Relaxed structures from a DFT study of interstitial Zn in Dy2O3 (Ia-3)

They can include metastable forms and reference structures, such as a clean host or a free molecule. Learned potentials proposed many of the starting structures, and made any amorphous part.

A periodic cell (Dy32O48Zn, charge -1, atomic moments summing to 0.7 μB), relaxed in r2SCAN:
81
Lattice="0 0 -10.5989 0 10.5989 0 10.5989 0 0" pbc="T T T"
Dy 7.933 2.29 -10.557
Dy 5.294 5.275 -10.593
Dy 10.591 5.285 -10.556
Dy 2.65 8.259 -10.576
Dy 5.296 10.577 -10.57
Dy 10.591 10.578 -10.559
Dy 7.952 7.587 -10.536
O 3.783 1.358 -9.547
O 6.756 3.882 -9.508
O 1.49 6.649 -9.54
O 9.106 9.202 -9.5
O 9.531 1.461 -9.192
O 1.019 3.77 -9.182
O 3.873 4.288 -9.246
O 6.329 6.771 -9.197
O 4.252 9.077 -9.203
O 6.663 0.999 -9.071
O 9.221 6.313 -9.06
O 1.362 9.517 -9.078
Dy 5.214 2.623 -8.307
Dy 0.001 7.913 -8.251
Dy 2.281 5.195 -7.897
Dy 7.579 5.267 -7.919
Dy 2.996 10.548 -7.925
Dy 8.273 10.563 -7.903
Dy 10.553 2.626 -7.56
Dy 5.307 7.931 -7.583
O 1.368 1.007 -6.771
O 9.179 4.231 -6.766
O 4.301 1.307 -6.686
O 3.989 6.37 -6.693
O 1.055 6.744 -6.657
O 6.671 9.531 -6.735
O 6.365 3.839 -6.569
O 9.564 9.075 -6.622
Zn 4.202 4.115 -6.372
O 6.886 6.718 -6.381
O 9.087 1.341 -6.303
O 3.785 9.178 -6.317
O 1.31 3.858 -6.248
Dy 2.63 2.247 -5.337
Dy 10.561 5.288 -5.27
Dy 2.635 7.577 -5.276
Dy 5.282 10.557 -5.26
Dy 10.587 10.575 -5.259
Dy 7.94 2.962 -5.248
Dy 7.934 8.284 -5.193
Dy 5.659 5.666 -4.889
O 6.781 1.352 -4.224
O 3.868 3.983 -4.191
O 9.162 6.692 -4.211
O 1.489 9.213 -4.227
O 1.011 1.475 -3.892
O 9.54 3.805 -3.882
O 6.339 9.158 -3.853
O 3.891 1.044 -3.796
O 1.357 6.319 -3.77
O 4.17 6.879 -3.823
O 6.729 4.17 -3.673
O 9.233 9.559 -3.74
Dy 5.277 2.628 -2.973
Dy 0.017 7.937 -2.953
Dy 7.598 0.008 -2.605
Dy 2.972 5.296 -2.615
Dy 8.297 5.351 -2.615
Dy 2.302 10.585 -2.621
Dy 10.573 2.64 -2.28
Dy 5.364 7.927 -2.26
O 1.35 4.242 -1.469
O 3.933 9.552 -1.468
O 9.216 1.039 -1.447
O 4.237 3.777 -1.375
O 6.704 6.329 -1.39
O 6.327 1.483 -1.333
O 9.571 6.804 -1.317
O 1.052 9.093 -1.337
O 1.47 1.35 -1.023
O 9.09 3.919 -0.991
O 3.816 6.661 -1.019
O 6.817 9.223 -0.986
Dy 2.629 2.988 -0.001

A periodic cell (Dy32O48Zn, charge -2), relaxed in r2SCAN:
81
Lattice="0 0 -10.5989 0 10.5989 0 10.5989 0 0" pbc="T T T"
Dy 5.184 0.005 -10.582
Dy 2.694 8.221 -10.56
O 6.816 3.926 -9.568
O 1.503 6.623 -9.556
O 3.766 1.39 -9.52
O 9.088 9.181 -9.461
O 9.544 1.457 -9.321
O 1.095 3.777 -9.26
O 6.339 6.78 -9.259
O 9.241 6.329 -9.173
O 4.254 9.11 -9.196
O 6.659 1.036 -9.113
O 3.964 4.249 -9.135
O 1.352 9.505 -9.133
Dy 5.321 2.644 -8.31
Dy 0.001 7.926 -8.317
Dy 8.305 0.001 -7.989
Dy 2.343 5.287 -7.99
Dy 7.63 5.323 -8.01
Dy 2.976 10.572 -7.988
Dy 10.593 2.653 -7.703
Dy 5.337 7.941 -7.65
O 1.427 1.131 -6.915
O 9.234 4.256 -6.843
O 3.979 6.317 -6.838
O 6.688 9.544 -6.808
O 4.319 1.443 -6.723
O 6.368 3.795 -6.691
O 1.063 6.778 -6.708
O 9.593 9.096 -6.647
O 9.156 1.388 -6.446
O 1.502 3.961 -6.409
O 6.846 6.689 -6.368
O 3.81 9.194 -6.381
Dy 0.16 0.034 -5.456
Dy 2.733 2.384 -5.4
Dy 7.975 2.915 -5.309
Dy 0.004 5.302 -5.331
Dy 5.362 5.306 -5.316
Dy 2.661 7.558 -5.332
Dy 7.956 8.314 -5.334
Dy 5.28 10.579 -5.314
O 1.561 9.193 -4.403
O 6.718 1.37 -4.28
O 3.852 3.956 -4.303
O 9.111 6.724 -4.279
O 1.202 1.729 -4.096
O 9.555 3.811 -3.978
O 4.263 6.766 -3.954
O 6.343 9.049 -3.919
O 3.924 1.04 -3.849
O 6.693 4.226 -3.84
O 1.39 6.295 -3.844
Dy 5.281 2.637 -3.037
Zn 9.851 10.514 -3.014
Dy 0.006 7.954 -2.905
Dy 2.988 5.272 -2.677
Dy 8.33 5.261 -2.682
Dy 2.213 10.581 -2.702
Dy 7.327 10.505 -2.5
Dy 0.039 2.593 -2.393
Dy 5.231 7.913 -2.292
O 9.048 9.153 -1.661
O 9.023 1.197 -1.613
O 6.702 6.331 -1.56
O 1.391 4.214 -1.534
O 3.89 9.557 -1.522
O 4.26 3.795 -1.405
O 9.667 6.577 -1.445
O 6.218 1.5 -1.341
O 1.25 8.869 -1.342
O 9.107 3.895 -1.06
O 3.819 6.616 -1.058
O 1.5 1.346 -1.036
O 6.511 9.142 -0.9
Dy 10.473 10.393 -0.266
Dy 8.08 7.713 -0.213
Dy 7.94 2.302 -0.032
Dy 2.649 2.963 -0.043
Dy 0.006 5.231 -0.026
Dy 5.356 5.294 -0.03

A periodic cell (Dy32O48Zn, charge -2, atomic moments summing to 1.4 μB), relaxed in r2SCAN:
81
Lattice="0 0 -10.5989 0 10.5989 0 10.5989 0 0" pbc="T T T"
Dy 5.187 0.006 -10.565
Dy 2.668 8.25 -10.588
O 6.802 3.936 -9.559
O 1.498 6.634 -9.577
O 3.749 1.383 -9.527
O 9.076 9.177 -9.462
O 9.541 1.455 -9.302
O 1.092 3.778 -9.268
O 6.343 6.783 -9.258
O 9.24 6.323 -9.172
O 4.237 9.095 -9.208
O 6.643 1.042 -9.101
O 3.948 4.246 -9.146
O 1.339 9.513 -9.14
Dy 5.309 2.653 -8.301
Dy 10.594 7.921 -8.321
Dy 2.34 5.295 -7.998
Dy 7.632 5.319 -7.999
Dy 2.971 10.567 -7.982
Dy 8.288 10.593 -7.987
Dy 0 2.653 -7.704
Dy 5.341 7.937 -7.648
O 1.437 1.14 -6.911
O 9.24 4.245 -6.841
O 3.987 6.31 -6.84
O 6.688 9.539 -6.797
O 4.314 1.439 -6.718
O 6.378 3.778 -6.682
O 1.069 6.79 -6.717
O 9.578 9.097 -6.668
O 9.157 1.373 -6.481
O 1.513 3.963 -6.411
O 6.857 6.689 -6.359
O 3.815 9.191 -6.388
Dy 0.147 0.024 -5.474
Dy 2.736 2.383 -5.394
Dy 8.013 2.876 -5.279
Dy 0.009 5.307 -5.341
Dy 5.377 5.294 -5.317
Dy 2.671 7.561 -5.329
Dy 7.986 8.311 -5.311
Dy 5.287 10.575 -5.313
O 1.612 9.204 -4.362
O 6.708 1.36 -4.271
O 3.862 3.951 -4.298
O 9.107 6.691 -4.282
O 1.255 1.677 -4.056
O 9.575 3.837 -3.98
O 4.275 6.764 -3.956
O 1.403 6.29 -3.859
O 6.367 9.063 -3.904
O 3.95 1.036 -3.839
O 6.703 4.212 -3.836
Zn 9.775 10.53 -3.142
Dy 5.29 2.639 -3.031
Dy 0.015 7.926 -2.919
Dy 2.989 5.267 -2.68
Dy 8.323 5.264 -2.684
Dy 2.258 10.596 -2.713
Dy 7.343 10.531 -2.473
Dy 10.589 2.589 -2.413
Dy 5.238 7.918 -2.296
O 9.058 9.167 -1.67
O 6.69 6.336 -1.563
O 9.075 1.172 -1.501
O 1.382 4.208 -1.546
O 3.897 9.572 -1.523
O 4.254 3.792 -1.401
O 9.652 6.578 -1.441
O 1.22 8.96 -1.385
O 6.236 1.5 -1.329
O 1.447 1.334 -1.069
O 9.095 3.892 -1.065
O 3.806 6.633 -1.064
O 6.515 9.155 -0.899
Dy 8.079 7.712 -0.22
Dy 10.436 10.402 -0.228
Dy 2.63 2.949 -0.057
Dy 7.941 2.313 -0.001
Dy 0.002 5.228 -0.035
Dy 5.343 5.304 -0.024

A periodic cell (Dy32O48Zn), relaxed in r2SCAN:
81
Lattice="0 0 -10.5989 0 10.5989 0 10.5989 0 0" pbc="T T T"
Dy 0.004 5.232 -10.588
Dy 5.215 10.592 -10.552
O 6.816 3.918 -9.586
O 1.498 6.646 -9.565
O 3.765 1.377 -9.541
O 9.08 9.193 -9.455
O 9.536 1.456 -9.32
O 1.097 3.767 -9.255
O 6.344 6.79 -9.263
O 9.237 6.338 -9.163
O 4.214 9.088 -9.223
O 6.655 1.046 -9.104
O 3.948 4.248 -9.146
O 1.326 9.531 -9.144
Dy 5.308 2.657 -8.306
Dy 10.594 7.91 -8.31
Dy 2.34 5.286 -7.984
Dy 7.623 5.313 -8.021
Dy 2.986 10.582 -7.995
Dy 8.269 10.598 -7.975
Dy 10.592 2.666 -7.695
Dy 5.302 7.927 -7.665
O 1.441 1.139 -6.923
O 9.234 4.252 -6.846
O 3.955 6.323 -6.824
O 6.661 9.527 -6.818
O 4.29 1.471 -6.701
O 6.373 3.789 -6.699
O 1.068 6.794 -6.699
O 9.555 9.063 -6.626
O 9.171 1.352 -6.425
O 1.495 3.946 -6.38
O 6.822 6.671 -6.376
O 3.786 9.216 -6.364
Dy 0.198 10.572 -5.588
Dy 2.691 2.345 -5.357
Dy 0.003 5.313 -5.351
Dy 7.896 8.239 -5.365
Dy 7.98 2.928 -5.32
Dy 5.331 5.277 -5.328
Dy 2.661 7.576 -5.319
Dy 5.302 10.595 -5.333
O 6.771 1.349 -4.264
O 3.838 3.921 -4.293
O 1.488 9.204 -4.31
O 9.12 6.755 -4.25
O 1.118 1.522 -4.026
O 9.566 3.832 -3.985
O 4.268 6.768 -3.958
O 6.396 9.066 -3.915
O 3.951 1.04 -3.843
O 6.694 4.225 -3.848
O 1.396 6.279 -3.831
Zn 9.813 10.517 -3.11
Dy 5.308 2.646 -3.031
Dy 0.034 7.843 -2.877
Dy 3.014 5.271 -2.673
Dy 8.307 5.268 -2.679
Dy 2.347 10.588 -2.697
Dy 7.344 10.516 -2.469
Dy 0.048 2.711 -2.381
Dy 5.255 7.903 -2.303
O 9.17 1.184 -1.653
O 9.108 9.187 -1.697
O 6.704 6.342 -1.553
O 1.403 4.242 -1.513
O 3.921 9.564 -1.523
O 4.269 3.783 -1.402
O 9.664 6.578 -1.415
O 1.193 9.053 -1.422
O 6.27 1.477 -1.34
O 1.446 1.33 -1.125
O 9.112 3.895 -1.072
O 3.808 6.646 -1.065
O 6.549 9.162 -0.923
Dy 8.079 7.711 -0.203
Dy 10.463 10.428 -0.147
Dy 7.947 2.317 -0.029
Dy 2.653 2.952 -0.042
Dy 5.339 5.306 -0.023
Dy 2.653 8.26 -0.006

A periodic cell (Dy32O48Zn, charge -1, atomic moments summing to 0.7 μB), relaxed in r2SCAN:
81
Lattice="0 0 -10.5989 0 10.5989 0 10.5989 0 0" pbc="T T T"
Dy 5.192 0.003 -10.57
Dy 2.679 8.238 -10.576
O 6.817 3.922 -9.578
O 1.5 6.634 -9.559
O 3.762 1.386 -9.531
O 9.08 9.185 -9.455
O 9.542 1.452 -9.323
O 1.097 3.771 -9.259
O 6.343 6.784 -9.261
O 9.239 6.332 -9.166
O 4.238 9.101 -9.207
O 6.657 1.041 -9.111
O 3.956 4.247 -9.144
O 1.337 9.52 -9.137
Dy 5.315 2.65 -8.309
Dy 10.596 7.918 -8.314
Dy 8.286 0.003 -7.982
Dy 2.342 5.286 -7.988
Dy 7.625 5.319 -8.015
Dy 2.983 10.576 -7.993
Dy 10.592 2.66 -7.702
Dy 5.325 7.937 -7.657
O 1.436 1.136 -6.919
O 9.234 4.256 -6.844
O 3.973 6.318 -6.836
O 6.678 9.539 -6.81
O 4.306 1.455 -6.713
O 6.37 3.793 -6.695
O 1.067 6.787 -6.705
O 9.579 9.084 -6.632
O 9.165 1.372 -6.437
O 1.497 3.956 -6.398
O 6.841 6.685 -6.368
O 3.803 9.203 -6.376
Dy 0.183 0.009 -5.521
Dy 2.716 2.373 -5.381
Dy 7.975 2.921 -5.318
Dy 0.004 5.31 -5.342
Dy 5.35 5.293 -5.322
Dy 2.667 7.563 -5.329
Dy 7.927 8.285 -5.344
Dy 5.288 10.587 -5.321
O 1.541 9.193 -4.369
O 6.743 1.36 -4.272
O 3.849 3.943 -4.297
O 9.12 6.748 -4.261
O 1.171 1.65 -4.071
O 9.558 3.824 -3.984
O 4.269 6.766 -3.955
O 6.365 9.058 -3.913
O 3.933 1.036 -3.843
O 6.697 4.225 -3.844
O 1.396 6.286 -3.838
Zn 9.821 10.499 -3.055
Dy 5.293 2.639 -3.036
Dy 0.032 7.887 -2.886
Dy 3.002 5.271 -2.674
Dy 8.32 5.266 -2.68
Dy 2.26 10.585 -2.703
Dy 7.328 10.512 -2.483
Dy 0.042 2.661 -2.39
Dy 5.237 7.911 -2.294
O 9.072 9.158 -1.681
O 9.094 1.191 -1.632
O 6.702 6.337 -1.559
O 1.395 4.227 -1.526
O 3.898 9.567 -1.527
O 4.263 3.789 -1.405
O 9.669 6.572 -1.429
O 1.228 8.941 -1.37
O 6.245 1.491 -1.34
O 1.458 1.339 -1.075
O 9.109 3.894 -1.067
O 3.813 6.629 -1.059
O 6.522 9.152 -0.907
Dy 8.076 7.708 -0.207
Dy 10.461 10.402 -0.204
Dy 7.944 2.308 -0.032
Dy 2.648 2.954 -0.047
Dy 0.005 5.229 -0.005
Dy 5.349 5.299 -0.028

A periodic cell (Dy32O48Zn, charge -1, atomic moments summing to 0.6 μB), relaxed in r2SCAN:
81
Lattice="0 0 -10.5989 0 10.5989 0 10.5989 0 0" pbc="T T T"
Dy 5.279 5.244 -10.56
Dy 7.954 7.561 -10.581
Dy 2.626 8.296 -10.561
Dy 5.291 10.597 -10.563
O 3.799 1.37 -9.575
O 6.75 3.843 -9.615
O 1.473 6.651 -9.573
O 9.114 9.197 -9.568
O 9.555 1.483 -9.271
O 1.03 3.781 -9.276
O 6.332 6.75 -9.256
O 9.268 6.307 -9.168
O 4.258 9.088 -9.203
O 6.681 1.035 -9.109
O 3.899 4.196 -9.099
O 1.346 9.555 -9.122
Dy 5.289 2.618 -8.307
Dy 0.005 7.921 -8.325
Dy 7.708 5.178 -8.075
Dy 2.953 0.004 -7.973
Dy 2.297 5.278 -7.978
Dy 8.308 10.584 -7.976
Dy 0.019 2.611 -7.65
Dy 5.341 7.907 -7.563
O 1.357 1.032 -6.788
O 9.273 4.178 -6.838
O 3.925 6.276 -6.828
O 6.704 9.591 -6.822
O 4.215 1.525 -6.688
O 6.39 3.752 -6.715
O 1.027 6.762 -6.701
O 9.613 9.103 -6.722
O 7.098 6.566 -6.636
O 9.113 1.343 -6.376
O 1.508 3.899 -6.391
O 3.664 9.281 -6.41
Dy 5.39 5.234 -5.391
Dy 8.039 8.147 -5.435
Dy 5.267 0.009 -5.345
Dy 2.637 2.315 -5.304
Dy 7.972 2.949 -5.324
Dy 0.018 5.251 -5.323
Dy 2.619 7.617 -5.336
Dy 10.578 10.588 -5.302
Zn 5.556 7.753 -4.644
O 6.795 1.362 -4.297
O 3.819 3.977 -4.289
O 9.182 6.636 -4.318
O 1.457 9.211 -4.267
O 1.022 1.483 -3.936
O 9.54 3.787 -3.949
O 9.142 9.498 -3.853
O 3.883 1.078 -3.826
O 6.672 4.173 -3.846
O 1.333 6.293 -3.825
O 3.985 6.982 -3.683
O 5.953 9.403 -3.611
Dy 5.283 2.633 -3.015
Dy 10.585 7.922 -3.025
Dy 8.209 5.352 -2.731
Dy 2.314 10.57 -2.661
Dy 7.55 10.582 -2.662
Dy 2.975 5.302 -2.648
Dy 10.567 2.64 -2.332
Dy 5.276 7.923 -2.025
O 9.214 1.025 -1.53
O 1.358 4.222 -1.533
O 6.326 1.481 -1.391
O 4.231 3.777 -1.397
O 6.669 6.266 -1.391
O 9.532 6.784 -1.42
O 1.025 9.074 -1.391
O 3.866 9.584 -1.389
O 1.481 1.345 -1.068
O 9.069 3.928 -1.083
O 3.761 6.622 -0.92
O 6.811 9.215 -0.946
Dy 0.002 5.283 -0.073
Dy 7.94 2.284 -0.047
Dy 2.637 2.963 -0.033
Dy 10.576 10.571 -0.045

A periodic cell (Dy64O96Zn, charge +2), relaxed in r2SCAN:
161
Lattice="-10.5989 -10.5989 0 -10.5989 0 -10.5989 0 -10.5989 -10.5989" pbc="T T T"
O -12.116 -11.993 -20.123
O -14.862 -14.421 -19.824
O -17.286 -16.956 -19.71
Dy -13.603 -15.924 -18.548
Dy -13.075 -10.599 -18.548
Zn -10.393 -10.599 -18.548
Dy -15.91 -13.272 -18.212
Dy -10.622 -7.787 -18.166
O -17.26 -14.862 -17.394
O -11.462 -11.914 -17.371
O -14.522 -11.683 -17.371
O -9.24 -9.57 -17.423
O -16.938 -19.705 -17.275
O -14.854 -17.399 -17.27
O -12.118 -9.206 -16.974
O -19.705 -17.276 -16.939
O -14.38 -14.521 -16.944
Dy -13.239 -18.21 -15.902
Dy -15.878 -15.891 -15.893
Dy -18.54 -13.591 -15.897
Dy -13.245 -12.911 -15.887
Dy -15.914 -10.609 -15.88
Dy -7.903 -8.267 -15.881
Dy -10.596 -5.275 -15.869
Dy -10.653 -10.511 -15.705
O -17.381 -17.269 -14.86
O -12.088 -14.517 -14.864
O -9.125 -11.928 -14.852
O -14.4 -9.234 -14.859
O -14.395 -19.823 -14.847
O -11.639 -17.396 -14.522
O -16.936 -14.407 -14.523
O -14.822 -12.128 -14.539
O -9.515 -9.049 -14.516
O -11.648 -6.804 -14.529
O -14.515 -16.939 -14.404
O -19.816 -14.859 -14.399
O -9.225 -14.842 -14.403
O -11.983 -11.655 -14.403
O -6.655 -9.539 -14.4
Dy -15.879 -18.534 -13.585
Dy -10.584 -13.26 -13.58
Dy -3.002 -10.605 -13.261
Dy -18.194 -15.899 -13.249
Dy -12.898 -15.899 -13.249
Dy -13.601 -10.594 -13.237
Dy -8.264 -10.589 -13.228
Dy -12.915 -5.3 -13.249
Dy -10.584 -18.538 -12.918
Dy -15.879 -13.263 -12.912
Dy -5.304 -13.254 -12.911
Dy -10.595 -7.931 -12.893
O -11.983 -20.142 -12.095
O -9.225 -16.955 -12.094
O -14.515 -14.859 -12.095
O -17.254 -11.659 -12.098
O -6.66 -11.636 -12.096
O -11.962 -9.559 -12.117
O -9.217 -6.34 -12.099
O -11.639 -14.401 -11.976
O -20.114 -12.149 -11.982
O -9.537 -12.093 -11.974
O -14.846 -9.106 -11.977
O -4.223 -9.071 -11.959
O -6.337 -6.792 -11.974
O -11.648 -3.796 -11.969
O -14.395 -11.974 -11.651
O -12.088 -17.28 -11.634
O -17.381 -14.528 -11.637
O -6.796 -14.527 -11.648
O -3.8 -11.964 -11.638
O -9.094 -9.223 -11.645
O -12.093 -6.672 -11.65
Dy -7.965 -18.225 -10.596
Dy -15.878 -15.907 -10.605
Dy -10.591 -15.879 -10.608
Dy -13.239 -13.587 -10.595
Dy -18.503 -12.932 -10.616
Dy -7.942 -12.908 -10.594
Dy -15.874 -10.596 -10.618
Dy -10.591 -10.601 -10.597
Dy -5.315 -10.59 -10.617
Dy -13.241 -8.295 -10.599
Dy -2.646 -8.287 -10.612
Dy -7.941 -7.608 -10.601
Dy -10.596 -5.325 -10.629
Dy -13.277 -3.009 -10.607
O -9.091 -14.524 -9.551
O -12.086 -11.972 -9.553
O -17.369 -9.229 -9.566
O -6.787 -9.221 -9.552
O -14.41 -6.682 -9.563
O -3.78 -6.678 -9.554
O -9.106 -3.923 -9.558
O -9.582 -17.38 -9.22
O -14.854 -14.399 -9.227
O -16.938 -12.092 -9.223
O -6.322 -12.085 -9.231
O -11.638 -9.102 -9.234
O -9.544 -6.792 -9.234
O -11.967 -14.855 -9.105
O -9.217 -11.646 -9.105
O -14.522 -9.559 -9.107
O -3.923 -9.516 -9.127
O -0.863 -9.284 -9.127
O -6.661 -6.336 -9.104
O -11.989 -4.309 -9.125
O -9.239 -1.03 -9.075
Dy -10.593 -13.247 -8.285
Dy -15.883 -7.938 -8.306
Dy -5.311 -7.926 -8.286
Dy -10.622 -2.813 -8.332
Dy -8.277 -15.881 -7.954
Dy -18.055 -10.599 -7.949
Dy -12.9 -10.599 -7.949
Dy -7.602 -10.599 -7.949
Dy -8.277 -5.318 -7.945
Dy -3.004 -5.274 -7.949
Dy -10.593 -7.952 -7.614
Dy -5.284 -2.662 -7.593
O -14.522 -11.64 -6.791
O -9.218 -9.553 -6.795
O -11.966 -6.343 -6.794
O -1.39 -6.29 -6.774
O -6.687 -4.243 -6.787
O -9.544 -14.407 -6.665
O -11.638 -12.097 -6.665
O -6.322 -9.113 -6.668
O -4.264 -6.777 -6.674
O -9.582 -3.819 -6.678
O -6.787 -11.978 -6.347
O -12.086 -9.227 -6.346
O -9.091 -6.675 -6.347
O -3.811 -3.917 -6.336
O -6.77 -1.371 -6.333
Dy -13.241 -12.903 -5.3
Dy -15.874 -10.602 -5.281
Dy -10.591 -10.597 -5.302
Dy -7.942 -8.291 -5.304
Dy -2.679 -7.59 -5.291
Dy -10.591 -5.32 -5.291
Dy -5.314 -5.29 -5.293
Dy -7.965 -2.973 -5.303
O -9.094 -11.975 -4.254
O -6.796 -6.671 -4.25
O -1.494 -3.927 -4.249
O -9.537 -9.105 -3.925
O -6.362 -3.788 -3.932
O -4.247 -1.494 -3.922
O -11.961 -11.639 -3.781
O -6.66 -9.562 -3.803
O -3.936 -6.342 -3.801
Dy -10.595 -13.268 -3.006
Dy -5.305 -7.945 -2.988
Dy -8.264 -10.61 -2.67
Dy -7.611 -5.3 -2.65
O -3.936 -4.258 -1.499
O -6.362 -6.812 -1.368
O -9.125 -9.271 -1.048
Dy -10.653 -10.687 -0.194
Dy -5.314 -5.31 -0.007

A periodic cell (Dy64O96Zn), relaxed in r2SCAN:
161
Lattice="-10.5989 -10.5989 0 -10.5989 0 -10.5989 0 -10.5989 -10.5989" pbc="T T T"
Dy -15.897 -15.923 -21.156
O -12.078 -11.972 -20.142
O -14.86 -14.399 -19.802
O -17.275 -16.964 -19.685
Dy -13.599 -15.894 -18.53
Dy -12.906 -10.601 -18.546
Dy -15.909 -13.238 -18.19
Dy -10.56 -7.981 -18.228
O -17.287 -14.842 -17.396
O -14.532 -11.633 -17.391
O -9.212 -9.582 -17.383
O -16.961 -19.673 -17.275
O -14.866 -17.392 -17.263
O -11.649 -12.105 -17.268
O -19.686 -17.279 -16.955
O -12.081 -9.242 -16.953
O -14.414 -14.521 -16.932
Dy -15.867 -21.077 -15.923
Dy -13.25 -18.188 -15.896
Dy -15.914 -15.89 -15.895
Dy -10.62 -15.904 -15.898
Dy -18.568 -13.583 -15.9
Dy -13.263 -12.9 -15.894
Dy -10.611 -10.601 -15.895
Dy -7.962 -8.287 -15.887
Dy -10.588 -5.323 -15.907
O -17.405 -17.258 -14.854
O -12.117 -14.527 -14.861
O -9.135 -11.97 -14.856
O -14.396 -9.216 -14.857
O -14.378 -19.789 -14.837
O -11.649 -17.399 -14.522
O -16.96 -14.39 -14.532
O -14.87 -12.079 -14.529
O -9.569 -9.106 -14.523
O -11.645 -6.795 -14.527
O -14.537 -16.933 -14.404
O -9.277 -14.877 -14.408
O -19.834 -14.846 -14.407
O -11.988 -11.641 -14.398
O -6.685 -9.513 -14.402
Dy -15.908 -18.53 -13.577
Dy -10.62 -13.25 -13.592
Dy -18.225 -15.89 -13.255
Dy -12.913 -15.9 -13.251
Dy -12.932 -5.279 -13.26
Dy -13.602 -10.59 -13.25
Dy -8.289 -10.599 -13.247
Dy -3.02 -10.595 -13.226
Dy -10.6 -18.551 -12.904
Dy -15.909 -13.241 -12.916
Dy -10.61 -7.944 -12.908
Dy -5.355 -13.207 -12.616
O -11.964 -20.165 -12.097
O -9.212 -16.958 -12.11
O -14.536 -14.847 -12.133
O -17.273 -11.634 -12.085
O -11.982 -9.546 -12.095
O -9.245 -6.337 -12.097
O -11.645 -14.413 -11.994
O -20.147 -12.096 -11.968
O -9.575 -12.095 -11.968
O -6.729 -11.587 -11.971
O -14.865 -9.091 -11.969
O -4.264 -9.1 -11.962
O -6.376 -6.798 -11.982
O -11.655 -3.794 -11.971
O -17.41 -14.519 -11.661
O -14.407 -11.965 -11.656
O -12.114 -6.661 -11.653
O -12.088 -17.276 -11.639
O -9.112 -9.226 -11.65
O -6.821 -14.538 -11.513
O -3.805 -11.95 -11.533
Dy -7.938 -18.219 -10.601
Dy -15.912 -15.895 -10.624
Dy -10.568 -15.895 -10.634
Dy -13.252 -13.589 -10.629
Dy -18.536 -12.905 -10.589
Dy -21.187 -10.605 -10.597
Dy -15.892 -10.607 -10.589
Dy -10.613 -10.591 -10.606
Dy -13.254 -8.284 -10.601
Dy -2.645 -8.308 -10.611
Dy -7.969 -7.601 -10.605
Dy -10.61 -5.295 -10.605
Dy -13.234 -3.002 -10.564
Dy -7.991 -12.876 -10.542
Dy -5.317 -10.554 -10.543
O -12.106 -11.971 -9.566
O -3.859 -6.72 -9.648
O -9.108 -3.924 -9.56
O -9.111 -14.525 -9.54
O -17.395 -9.243 -9.544
O -6.823 -9.208 -9.527
O -14.394 -6.676 -9.53
O -14.847 -14.427 -9.305
O -9.543 -17.4 -9.246
O -11.93 -14.859 -9.183
O -16.917 -12.112 -9.198
O -6.359 -12.075 -9.187
O -11.642 -9.088 -9.232
O -1.041 -9.113 -9.231
O -9.565 -6.787 -9.229
O -9.246 -11.624 -9.085
O -14.523 -9.553 -9.099
O -3.926 -9.541 -9.079
O -6.686 -6.334 -9.114
O -11.974 -4.258 -9.091
O -9.209 -1.044 -9.092
Dy -10.607 -13.256 -8.312
Dy -15.897 -7.949 -8.29
Dy -5.313 -7.94 -8.309
Dy -10.6 -2.647 -8.297
Dy -2.863 -5.407 -8.097
Dy -8.296 -15.899 -7.95
Dy -12.89 -10.586 -7.957
Dy -8.295 -5.298 -7.957
Dy -18.18 -10.626 -7.929
Dy -7.626 -10.58 -7.918
Dy -10.602 -7.941 -7.603
Dy -5.202 -2.701 -7.61
O -14.484 -11.617 -6.77
O -9.233 -9.533 -6.766
O -1.313 -6.402 -6.824
O -11.979 -6.344 -6.8
O -6.65 -4.284 -6.794
O -9.574 -14.407 -6.674
O -11.582 -12.057 -6.706
O -6.356 -9.074 -6.66
O -4.19 -6.837 -6.723
O -3.448 -4.001 -6.668
O -9.579 -3.815 -6.686
O -6.807 -11.953 -6.322
O -12.101 -9.212 -6.344
O -9.109 -6.661 -6.347
O -6.761 -1.378 -6.281
Dy -13.127 -13.016 -5.433
Dy -5.221 -5.393 -5.426
Dy -10.617 -10.573 -5.28
Dy -5.301 -10.578 -5.299
Dy -7.95 -8.257 -5.285
Dy -2.61 -7.624 -5.315
Dy -8.043 -2.977 -5.313
Zn -5.133 -2.781 -4.741
O -6.767 -6.599 -4.271
O -1.46 -3.947 -4.258
O -9.125 -11.96 -4.248
O -9.549 -9.091 -3.919
O -12.036 -11.677 -3.83
O -6.672 -9.521 -3.795
O -3.916 -6.346 -3.845
O -6.592 -3.576 -3.693
O -4.555 -1.257 -3.668
Dy -10.61 -13.244 -2.989
Dy -5.292 -7.926 -2.997
Dy -8.287 -10.594 -2.648
Dy -7.617 -5.272 -2.63
O -6.342 -6.783 -1.375
O -3.93 -4.267 -1.433
O -9.099 -9.23 -1.043
